Relaxed structures: Ba2CuTeSe6

Hydrostatic pressure was applied to Ba2CuTeSe6. The atoms and the lattice relaxed at each pressure.

Ba2CuTeSe6 (I4/m), at 0.5 GPa, relaxed in r2SCAN (VASP):
{"group": "I4/m", "cell": {"a": 6.734, "c": 12.532}, "sites": [["Ba", "4d", 0, 0.5, 0.25], ["Cu", "2a", 0, 0, 0], ["Se", "4e", 0, 0, 0.2763], ["Se", "8h", 0.1077, 0.3374, 0], ["Te", "2b", 0, 0, 0.5]]}

Ba2CuTeSe6 (I4/m), at 0.5 GPa, relaxed in PBEsol (VASP):
{"group": "I4/m", "cell": {"a": 6.671, "c": 12.261}, "sites": [["Ba", "4d", 0, 0.5, 0.25], ["Cu", "2a", 0, 0, 0], ["Se", "4e", 0, 0, 0.2723], ["Se", "8h", 0.108, 0.3373, 0], ["Te", "2b", 0, 0, 0.5]]}

Ba2CuTeSe6 (I4/m), at 1 GPa, relaxed in r2SCAN (VASP):
{"group": "I4/m", "cell": {"a": 6.717, "c": 12.452}, "sites": [["Ba", "4d", 0, 0.5, 0.25], ["Cu", "2a", 0, 0, 0], ["Se", "4e", 0, 0, 0.2752], ["Se", "8h", 0.1081, 0.3372, 0], ["Te", "2b", 0, 0, 0.5]]}

Ba2CuTeSe6 (I4/m), at 1 GPa, relaxed in PBEsol (VASP):
{"group": "I4/m", "cell": {"a": 6.655, "c": 12.189}, "sites": [["Ba", "4d", 0, 0.5, 0.25], ["Cu", "2a", 0, 0, 0], ["Se", "4e", 0, 0, 0.2712], ["Se", "8h", 0.1084, 0.3373, 0], ["Te", "2b", 0, 0, 0.5]]}

Ba2CuTeSe6 (I4/m), at 1.5 GPa, relaxed in r2SCAN (VASP):
{"group": "I4/m", "cell": {"a": 6.701, "c": 12.387}, "sites": [["Ba", "4d", 0, 0.5, 0.25], ["Cu", "2a", 0, 0, 0], ["Se", "4e", 0, 0, 0.2743], ["Se", "8h", 0.1085, 0.3371, 0], ["Te", "2b", 0, 0, 0.5]]}

Ba2CuTeSe6 (I4/m), at 1.5 GPa, relaxed in PBEsol (VASP):
{"group": "I4/m", "cell": {"a": 6.641, "c": 12.121}, "sites": [["Ba", "4d", 0, 0.5, 0.25], ["Cu", "2a", 0, 0, 0], ["Se", "4e", 0, 0, 0.2701], ["Se", "8h", 0.1087, 0.3372, 0], ["Te", "2b", 0, 0, 0.5]]}
